Relaxed structures: PtPd3P

In PtPd3P, a fraction x of the P atoms was replaced by As. Every composition used one cell of 10 atoms with 2 of these sites, and the atoms and the lattice relaxed.

PtPd3P (C2/m), relaxed in N12 (VASP):
{"group": "C2/m", "cell": {"a": 7.775, "b": 7.834, "c": 5.254, "beta": 111.76}, "sites": [["P", "4i", 0.2488, 0.5, 0.0059], ["Pd", "4i", 0.0726, 0, 0.2837], ["Pd", "8j", 0.1802, 0.2497, 0.7188], ["Pt", "4i", 0.0691, 0.5, 0.2869]]}

Pt2Pd6AsP (Cm), relaxed in PBEsol (VASP):
{"group": "Cm", "cell": {"a": 7.882, "b": 7.869, "c": 5.293, "beta": 111.83}, "sites": [["As", "2a", 0.2521, 0.5, 0.0063], ["P", "2a", 0.2513, 0, 0.9937], ["Pd", "2a", 0.0778, 0, 0.2869], ["Pd", "2a", 0.4296, 0.5, 0.7048], ["Pd", "4b", 0.1771, 0.2467, 0.7117], ["Pd", "4b", 0.3213, 0.2452, 0.2888], ["Pt", "2a", 0.0678, 0.5, 0.2965], ["Pt", "2a", 0.4245, 0, 0.7108]]}

Pt2Pd6AsP (Cm), relaxed in N12 (VASP):
{"group": "Cm", "cell": {"a": 7.877, "b": 7.908, "c": 5.285, "beta": 111.85}, "sites": [["As", "2a", 0.249, 0, 0.9941], ["P", "2a", 0.2479, 0.5, 0.0058], ["Pd", "2a", 0.0699, 0, 0.2922], ["Pd", "2a", 0.4226, 0.5, 0.7151], ["Pd", "4b", 0.1794, 0.2539, 0.7138], ["Pd", "4b", 0.322, 0.2531, 0.2855], ["Pt", "2a", 0.0747, 0.5, 0.2881], ["Pt", "2a", 0.433, 0, 0.7061]]}

PtPd3As (C2/m), relaxed in PBEsol (VASP):
{"group": "C2/m", "cell": {"a": 7.939, "b": 7.928, "c": 5.364, "beta": 111.76}, "sites": [["As", "4i", 0.2489, 0, 0.9939], ["Pd", "4i", 0.0755, 0, 0.2976], ["Pd", "8j", 0.1766, 0.251, 0.7056], ["Pt", "4i", 0.0733, 0.5, 0.2993]]}

PtPd3As (C2/m), relaxed in N12 (VASP):
{"group": "C2/m", "cell": {"a": 7.953, "b": 7.966, "c": 5.34, "beta": 111.89}, "sites": [["As", "4i", 0.2499, 0, 0.994], ["Pd", "4i", 0.0747, 0, 0.294], ["Pd", "8j", 0.1776, 0.2508, 0.7092], ["Pt", "4i", 0.0723, 0.5, 0.296]]}
